Computed properties of Y2Zn6Ge3 (P-62m)

The starting structure is a calculated one from the Alexandria database (agm002193334).

Our DFT code relaxed the cell in r2SCAN, with our DFT code's soft PAW datasets, plane waves to 500 eV, Gaussian smearing of 0.1 eV. A copy was also relaxed with PBEsol (our DFT code) and the machine-learned potential PET-MAD-S 1.6.

Computing times, on virtual CPUs of a shared Intel Xeon server
Method | k-points | One run
r2SCAN (our DFT code) | 5×5×9 | 67 s on 2 CPUs
r2SCAN (GPAW) | 5×5×9 | not given
PBEsol (our DFT code) | 5×5×9 | 1.7 min on 1 CPU
r2SCAN+rVV10 (our DFT code) | 5×5×9 | 4.2 min on 2 CPUs
HSE06 (our DFT code) | 5×5×9 | 1.9 min on 8 CPUs
PET-MAD-S 1.6 | n/a | under 1 s on 1 CPU
One run is the wall time to compute the 11-atom cell from scratch, at fixed geometry with those k-points, plus any analysis of its bands, orbitals and charges, which differs between methods.

The density of states is a broadened average over interpolated bands, and can be 20% or more from the value at the Fermi level itself.

Property | r2SCAN | PBEsol | PET-MAD-S 1.6
Formation energy (eV/atom) | −0.440 | −0.418 | −0.453
Volume per atom (Å³) | 17.80 | 17.38 | 17.78
Bulk modulus (GPa) | n/a | 90 | 86
Density of states within 0.4 eV of E_F (states/eV per atom) | 0.16 | 0.18 | n/a
Shear modulus (GPa) | n/a | 55 | 41
Debye temperature from elasticity (K) | n/a | 362 | 314

It has no band gap in r2SCAN. It has none in HSE06 either.

At 0 K, PBEsol finds no imaginary vibration at the zone centre.

The crystal is hexagonal (P-62m). Its primitive cell in JSON:
{"lattice_angstrom": [[3.7632, 6.5181, 0.0], [-7.5264, 0.0, 0.0], [0.0, 0.0, 3.9905]], "species": ["Zn", "Zn", "Zn", "Zn", "Zn", "Zn", "Ge", "Ge", "Ge", "Y", "Y"], "fractional": [[0.8098, 0.8098, 0.0], [0.0, 0.1902, 0.0], [0.1902, 0.0, 0.0], [0.2859, 0.2859, 0.5], [0.0, 0.7141, 0.5], [0.7141, 0.0, 0.5], [0.6131, 0.6131, 0.5], [0.0, 0.3869, 0.5], [0.3869, 0.0, 0.5], [0.3333, 0.6667, 0.0], [0.6667, 0.3333, 0.0]]}